ScAsS4 (I-4)

This crystal was derived from InAsS4 (I-4) by replacing In by Sc.

PBEsol: plane-wave DFT (our DFT code), gave the structure
HSE06: hybrid DFT (our DFT code), relaxed for itself
HISS+SOC: hybrid DFT (our DFT code), relaxed for itself
r2SCAN: meta-GGA DFT (VASP), relaxed for itself

Computing times, on virtual CPUs of a shared AMD EPYC server
Method | k-points | One run
PBEsol (our DFT code) | 7×7×7 | 38 s on 1 CPU
r2SCAN (VASP) | 7×7×7 | not given
SCAN+rVV10 (VASP) | 7×7×7 | not given
HSE06 (our DFT code) | 3×3×3 | 37 s on 1 CPU
HISS+SOC (our DFT code) | 3×3×3 | 2.5 min on 2 CPUs
HSE06 (VASP) | 3×3×3 | not given
RPA@r2SCAN (VASP) | n/a | not given
One run is the wall time to compute the 6-atom cell from scratch, at fixed geometry with those k-points, plus any analysis of its bands, orbitals and charges, which differs between methods. Semilocal runs correct the energies, forces and stresses of HSE06 (our DFT code), HISS+SOC (our DFT code) and HSE06 (VASP) for a coarse k-mesh, and a single run's time leaves them out. The RPA's time for a cell covers about twenty starts of its program, on the primitive cell and several k-meshes, which count as one run.

The cell's proportions changed by 26% as it relaxed. The formation energy's elemental references include the S8 molecule. HISS is a doubly range-separated hybrid on PBE, with exact exchange only at middle range. The HSE06 k-mesh is coarse, which can put its gap about 0.05 eV off.

{"space_group": "I-4 (No. 82)", "abc_angstrom": [6.023, 6.023, 7.733], "angles": [90, 90, 90], "sites": [["S", "8g", 0.3036, 0.2453, 0.1085], ["As", "2d", 0.5, 0, 0.25], ["Sc", "2a", 0, 0, 0]]}

Sc has 4 S at 2.50 Å; As has 4 S at 2.19 Å.

At 0 K, PBEsol finds it unstable against strain, though HSE06 finds no imaginary vibration at the zone centre. The RPA's numerical error is about 5 meV per atom in a crystal with a clear gap and 15 in one without, or at times three times that, so it doesn't resolve smaller differences. In RPA@r2SCAN (VASP), at the PBEsol geometry and so with some strain energy, this crystal's formation energy from the elements is −0.838 eV/atom.

Property | PBEsol | HSE06 | HISS+SOC | r2SCAN
Band gap (eV) | 0.94 | 2.33 | 2.84 | 1.59
Formation energy (eV/atom) | −0.631 | −0.746 | n/a | −0.768
Volume per atom (Å³) | 23.38 | 27.25 | 26.47 | 26.05
Harmonic-mean electron mass (m_e) | 1.953 | 0.803 | 0.753 | 1.018
Harmonic-mean hole mass (m_e) | 1.03 | 1.83 | 1.70 | 1.76
Highest TO phonon at Γ (cm⁻¹) | 399 | 418 | 440 | 408

In PBEsol the gap is indirect; the valence edge is mainly S p; the conduction edge is mainly S p and Sc d. The machine-learned potential PET-OMat-S has no result, as it relaxes the crystal to another structure.